Relaxed structures: Ga2Al5P4As3

Biaxial strain was applied to Ga2Al5P4As3 in the (10-10) plane. Positive strain is tensile. Indices refer to the conventional cell of the ordered crystal (R3m). The atoms and the rest of the lattice relaxed, so that the only stress is the imposed one.

Ga2Al5P4As3 (R3m), relaxed in HSE06 (VASP):
{"group": "R3m", "cell": {"a": 3.929, "c": 67.373}, "sites": [["Al", "3a", 0, 0, 0.0003], ["Al", "3a", 0, 0, 0.1424], ["Al", "3a", 0, 0, 0.5714], ["Al", "3a", 0, 0, 0.7135], ["Al", "3a", 0, 0, 0.8556], ["As", "3a", 0, 0, 0.6078], ["As", "3a", 0, 0, 0.7499], ["As", "3a", 0, 0, 0.892], ["Ga", "3a", 0, 0, 0.2873], ["Ga", "3a", 0, 0, 0.4294], ["P", "3a", 0, 0, 0.0356], ["P", "3a", 0, 0, 0.1777], ["P", "3a", 0, 0, 0.3225], ["P", "3a", 0, 0, 0.4645]]}

Ga2Al5P4As3 (R3m), +0.5% biaxial strain in the (10-10) plane, relaxed in HSE06 (VASP):
{"group": "Cm", "cell": {"a": 6.784, "b": 3.949, "c": 22.688, "beta": 95.86}, "sites": [["Al", "2a", 0.0002, 0, 0.0011], ["Al", "2a", 0.071, 0.5, 0.7144], ["Al", "2a", 0.1422, 0, 0.4273], ["Al", "2a", 0.2133, 0.5, 0.1406], ["Al", "2a", 0.3553, 0.5, 0.5668], ["As", "2a", 0.1081, 0.5, 0.8234], ["As", "2a", 0.2502, 0.5, 0.2497], ["As", "2a", 0.3922, 0.5, 0.676], ["Ga", "2a", 0.2871, 0, 0.862], ["Ga", "2a", 0.4291, 0, 0.2882], ["P", "2a", 0.0359, 0, 0.1067], ["P", "2a", 0.1778, 0, 0.5329], ["P", "2a", 0.3228, 0, 0.9673], ["P", "2a", 0.4648, 0, 0.3936]]}

Ga2Al5P4As3 (R3m), +0.5% biaxial strain in the (10-10) plane, relaxed in PBEsol (VASP):
{"group": "Cm", "cell": {"a": 6.779, "b": 3.947, "c": 22.672, "beta": 95.87}, "sites": [["Al", "2a", 0.0001, 0, 0.001], ["Al", "2a", 0.071, 0.5, 0.7146], ["Al", "2a", 0.1421, 0, 0.427], ["Al", "2a", 0.2132, 0.5, 0.1406], ["Al", "2a", 0.3551, 0.5, 0.5666], ["As", "2a", 0.1082, 0.5, 0.8238], ["As", "2a", 0.2504, 0.5, 0.2498], ["As", "2a", 0.3922, 0.5, 0.6759], ["Ga", "2a", 0.2871, 0, 0.8623], ["Ga", "2a", 0.4293, 0, 0.2884], ["P", "2a", 0.0359, 0, 0.1067], ["P", "2a", 0.1778, 0, 0.5327], ["P", "2a", 0.3228, 0, 0.9673], ["P", "2a", 0.4648, 0, 0.3933]]}

Ga2Al5P4As3 (R3m), +0.5% biaxial strain in the (10-10) plane, relaxed in r2SCAN (VASP):
{"group": "Cm", "cell": {"a": 6.783, "b": 3.948, "c": 22.682, "beta": 95.87}, "sites": [["Al", "2a", 0.0001, 0, 0.001], ["Al", "2a", 0.0709, 0.5, 0.7144], ["Al", "2a", 0.1421, 0, 0.4273], ["Al", "2a", 0.2132, 0.5, 0.1406], ["Al", "2a", 0.3552, 0.5, 0.5669], ["As", "2a", 0.1082, 0.5, 0.8234], ["As", "2a", 0.2503, 0.5, 0.2497], ["As", "2a", 0.3921, 0.5, 0.6761], ["Ga", "2a", 0.2872, 0, 0.862], ["Ga", "2a", 0.4293, 0, 0.2883], ["P", "2a", 0.0358, 0, 0.1067], ["P", "2a", 0.1777, 0, 0.5329], ["P", "2a", 0.3228, 0, 0.9672], ["P", "2a", 0.4648, 0, 0.3935]]}

Ga2Al5P4As3 (R3m), +1% biaxial strain in the (10-10) plane, relaxed in HSE06 (VASP):
{"group": "Cm", "cell": {"a": 6.764, "b": 3.968, "c": 22.805, "beta": 95.95}, "sites": [["Al", "2a", 0.0706, 0.5, 0.7144], ["Al", "2a", 0.142, 0, 0.4274], ["Al", "2a", 0.213, 0.5, 0.1407], ["Al", "2a", 0.355, 0.5, 0.5669], ["Al", "2a", 0.5, 0.5, 0.0012], ["As", "2a", 0.1084, 0.5, 0.8234], ["As", "2a", 0.2505, 0.5, 0.2497], ["As", "2a", 0.3925, 0.5, 0.676], ["Ga", "2a", 0.2868, 0, 0.862], ["Ga", "2a", 0.4289, 0, 0.2883], ["P", "2a", 0.036, 0, 0.1066], ["P", "2a", 0.1781, 0, 0.5328], ["P", "2a", 0.3231, 0, 0.9672], ["P", "2a", 0.4652, 0, 0.3935]]}

Ga2Al5P4As3 (R3m), +1% biaxial strain in the (10-10) plane, relaxed in PBEsol (VASP):
{"group": "Cm", "cell": {"a": 6.757, "b": 3.966, "c": 22.789, "beta": 95.98}, "sites": [["Al", "2a", 0.0706, 0.5, 0.7147], ["Al", "2a", 0.1419, 0, 0.4271], ["Al", "2a", 0.2129, 0.5, 0.1406], ["Al", "2a", 0.3549, 0.5, 0.5667], ["Al", "2a", 0.4999, 0.5, 0.0011], ["As", "2a", 0.1084, 0.5, 0.8237], ["As", "2a", 0.2506, 0.5, 0.2498], ["As", "2a", 0.3924, 0.5, 0.6759], ["Ga", "2a", 0.2867, 0, 0.8624], ["Ga", "2a", 0.4289, 0, 0.2884], ["P", "2a", 0.0361, 0, 0.1066], ["P", "2a", 0.1781, 0, 0.5326], ["P", "2a", 0.3231, 0, 0.9672], ["P", "2a", 0.4652, 0, 0.3932]]}

Ga2Al5P4As3 (R3m), +1% biaxial strain in the (10-10) plane, relaxed in r2SCAN (VASP):
{"group": "Cm", "cell": {"a": 6.763, "b": 3.967, "c": 22.799, "beta": 95.96}, "sites": [["Al", "2a", 0.0704, 0.5, 0.7144], ["Al", "2a", 0.142, 0, 0.4274], ["Al", "2a", 0.213, 0.5, 0.1407], ["Al", "2a", 0.3548, 0.5, 0.5669], ["Al", "2a", 0.4999, 0.5, 0.0011], ["As", "2a", 0.1084, 0.5, 0.8233], ["As", "2a", 0.2509, 0.5, 0.2497], ["As", "2a", 0.3922, 0.5, 0.676], ["Ga", "2a", 0.2869, 0, 0.8621], ["Ga", "2a", 0.4294, 0, 0.2885], ["P", "2a", 0.036, 0, 0.1066], ["P", "2a", 0.1779, 0, 0.5328], ["P", "2a", 0.323, 0, 0.9671], ["P", "2a", 0.4652, 0, 0.3935]]}

Ga2Al5P4As3 (R3m), +1.5% biaxial strain in the (10-10) plane, relaxed in HSE06 (VASP):
{"group": "Cm", "cell": {"a": 6.745, "b": 3.988, "c": 22.921, "beta": 96.04}, "sites": [["Al", "2a", 0.0703, 0.5, 0.7145], ["Al", "2a", 0.1419, 0, 0.4275], ["Al", "2a", 0.2127, 0.5, 0.1407], ["Al", "2a", 0.3548, 0.5, 0.567], ["Al", "2a", 0.4998, 0.5, 0.0012], ["As", "2a", 0.1086, 0.5, 0.8233], ["As", "2a", 0.2507, 0.5, 0.2496], ["As", "2a", 0.3927, 0.5, 0.6759], ["Ga", "2a", 0.2864, 0, 0.8621], ["Ga", "2a", 0.4286, 0, 0.2884], ["P", "2a", 0.0363, 0, 0.1065], ["P", "2a", 0.1784, 0, 0.5327], ["P", "2a", 0.3234, 0, 0.9671], ["P", "2a", 0.4655, 0, 0.3934]]}

Ga2Al5P4As3 (R3m), +1.5% biaxial strain in the (10-10) plane, relaxed in PBEsol (VASP):
{"group": "Cm", "cell": {"a": 6.736, "b": 3.986, "c": 22.906, "beta": 96.09}, "sites": [["Al", "2a", 0.0702, 0.5, 0.7147], ["Al", "2a", 0.1418, 0, 0.4272], ["Al", "2a", 0.2126, 0.5, 0.1407], ["Al", "2a", 0.3547, 0.5, 0.5667], ["Al", "2a", 0.4997, 0.5, 0.0012], ["As", "2a", 0.1087, 0.5, 0.8237], ["As", "2a", 0.2509, 0.5, 0.2497], ["As", "2a", 0.3926, 0.5, 0.6758], ["Ga", "2a", 0.2864, 0, 0.8625], ["Ga", "2a", 0.4287, 0, 0.2885], ["P", "2a", 0.0363, 0, 0.1065], ["P", "2a", 0.1784, 0, 0.5325], ["P", "2a", 0.3235, 0, 0.9671], ["P", "2a", 0.4655, 0, 0.3931]]}

Ga2Al5P4As3 (R3m), +1.5% biaxial strain in the (10-10) plane, relaxed in r2SCAN (VASP):
{"group": "Cm", "cell": {"a": 6.743, "b": 3.987, "c": 22.915, "beta": 96.06}, "sites": [["Al", "2a", 0.0701, 0.5, 0.7145], ["Al", "2a", 0.1418, 0, 0.4274], ["Al", "2a", 0.2128, 0.5, 0.1408], ["Al", "2a", 0.3546, 0.5, 0.567], ["Al", "2a", 0.4997, 0.5, 0.0011], ["As", "2a", 0.1086, 0.5, 0.8233], ["As", "2a", 0.2512, 0.5, 0.2497], ["As", "2a", 0.3924, 0.5, 0.6759], ["Ga", "2a", 0.2866, 0, 0.8621], ["Ga", "2a", 0.4292, 0, 0.2885], ["P", "2a", 0.0362, 0, 0.1065], ["P", "2a", 0.1781, 0, 0.5327], ["P", "2a", 0.3233, 0, 0.9671], ["P", "2a", 0.4655, 0, 0.3934]]}

Ga2Al5P4As3 (R3m), +1.5% biaxial strain in the (10-10) plane, other dimensions held, relaxed in HSE06 (VASP):
{"group": "Cm", "cell": {"a": 6.805, "b": 3.988, "c": 22.907, "beta": 95.68}, "sites": [["Al", "2a", 0.0001, 0, 0.9988], ["Al", "2a", 0.1451, 0, 0.4331], ["Al", "2a", 0.2871, 0, 0.8594], ["Al", "2a", 0.3581, 0.5, 0.5726], ["Al", "2a", 0.4294, 0, 0.2856], ["As", "2a", 0.1074, 0, 0.324], ["As", "2a", 0.2494, 0, 0.7503], ["As", "2a", 0.3913, 0, 0.1766], ["Ga", "2a", 0.0712, 0.5, 0.7117], ["Ga", "2a", 0.2131, 0.5, 0.138], ["P", "2a", 0.0349, 0.5, 0.6065], ["P", "2a", 0.1769, 0.5, 0.0328], ["P", "2a", 0.322, 0.5, 0.4672], ["P", "2a", 0.4639, 0.5, 0.8934]]}

Ga2Al5P4As3 (R3m), +1.5% biaxial strain in the (10-10) plane, other dimensions held, relaxed in PBEsol (VASP):
{"group": "Cm", "cell": {"a": 6.802, "b": 3.986, "c": 22.89, "beta": 95.68}, "sites": [["Al", "2a", 0.0002, 0, 0.9989], ["Al", "2a", 0.1453, 0, 0.4334], ["Al", "2a", 0.2872, 0, 0.8594], ["Al", "2a", 0.3583, 0.5, 0.5729], ["Al", "2a", 0.4294, 0, 0.2854], ["As", "2a", 0.1074, 0, 0.3241], ["As", "2a", 0.2493, 0, 0.7501], ["As", "2a", 0.3911, 0, 0.1762], ["Ga", "2a", 0.0712, 0.5, 0.7116], ["Ga", "2a", 0.213, 0.5, 0.1376], ["P", "2a", 0.0349, 0.5, 0.6068], ["P", "2a", 0.1768, 0.5, 0.0328], ["P", "2a", 0.322, 0.5, 0.4674], ["P", "2a", 0.4639, 0.5, 0.8934]]}

Ga2Al5P4As3 (R3m), +1.5% biaxial strain in the (10-10) plane, other dimensions held, relaxed in r2SCAN (VASP):
{"group": "Cm", "cell": {"a": 6.803, "b": 3.987, "c": 22.9, "beta": 95.68}, "sites": [["Al", "2a", 0.0002, 0, 0.999], ["Al", "2a", 0.1453, 0, 0.4331], ["Al", "2a", 0.2871, 0, 0.8593], ["Al", "2a", 0.3581, 0.5, 0.5726], ["Al", "2a", 0.4296, 0, 0.2856], ["As", "2a", 0.1075, 0, 0.324], ["As", "2a", 0.2491, 0, 0.7502], ["As", "2a", 0.3913, 0, 0.1766], ["Ga", "2a", 0.0709, 0.5, 0.7116], ["Ga", "2a", 0.2131, 0.5, 0.138], ["P", "2a", 0.0349, 0.5, 0.6065], ["P", "2a", 0.1769, 0.5, 0.0329], ["P", "2a", 0.3221, 0.5, 0.4672], ["P", "2a", 0.464, 0.5, 0.8934]]}
